SrSn2Se3 (Pmc21)

The starting structure is a calculated one from the Alexandria database (agm003427507).

We optimised the atoms and lattice with plane-wave HSE06 in our DFT code, keeping the symmetry. We then ran r2SCAN+SOC (our DFT code) on the result. For comparison we relaxed it with r2SCAN (our DFT code) and the machine-learned potential PET-OMAD-S.

Computing times, on virtual CPUs of a shared AMD EPYC server
Method | k-points | One run
HSE06 (our DFT code) | 7×3×4 | 83 s on 6 CPUs
r2SCAN (our DFT code) | 7×3×4 | 2.1 min on 1 CPU
MS1 (VASP) | 7×3×4 | not given
r2SCAN+SOC (our DFT code) | 7×3×4 | 76 s on 4 CPUs
HISS (our DFT code) | 4×2×2 | 84 s on 2 CPUs
PET-OMAD-S | n/a | under 1 s on 1 CPU
One run is the wall time to compute the 12-atom cell from scratch, at fixed geometry with those k-points, plus any analysis of its bands, orbitals and charges, which differs between methods.

data_SrSn2Se3
_symmetry_space_group_name_H-M 'Pmc21'
_symmetry_Int_Tables_number 26
_cell_length_a 4.074
_cell_length_b 11.169
_cell_length_c 7.57
_cell_angle_alpha 90
_cell_angle_beta 90
_cell_angle_gamma 90
loop_
_atom_site_label
_atom_site_fract_x
_atom_site_fract_y
_atom_site_fract_z
Se1 0 0.3753 0.314
Se2 0.5 0.0666 0.3084
Se3 0.5 0.7068 0.2934
Sr1 0 0.1296 0.9968
Sn1 0 0.1842 0.5304
Sn2 0.5 0.5013 0.4969

At 0 K, PBEsol in our DFT code finds no imaginary vibration at the zone centre.

Property | Method and value
Band gap (eV) | HSE06 gives 0.69, r2SCAN gives 0.55, r2SCAN+SOC gives 0.51
Formation energy (eV/atom) | HSE06 gives −0.935, r2SCAN gives −0.989, PET-OMAD-S gives −0.908
Volume per atom (Å³) | HSE06 gives 28.71, r2SCAN gives 28.82, PET-OMAD-S gives 27.24
Bulk modulus (GPa) | PET-OMAD-S gives 39
Harmonic-mean electron mass (m_e) | r2SCAN gives 0.200, r2SCAN+SOC gives 0.194
Harmonic-mean hole mass (m_e) | r2SCAN gives 0.32, r2SCAN+SOC gives 0.37
Shear modulus (GPa) | PET-OMAD-S gives 20

PBEsol in our DFT code disagrees on the band gap, giving 0.21 eV. Local-orbital PBEsol in the program CP2K disagrees on the band gap, giving 0.22 eV.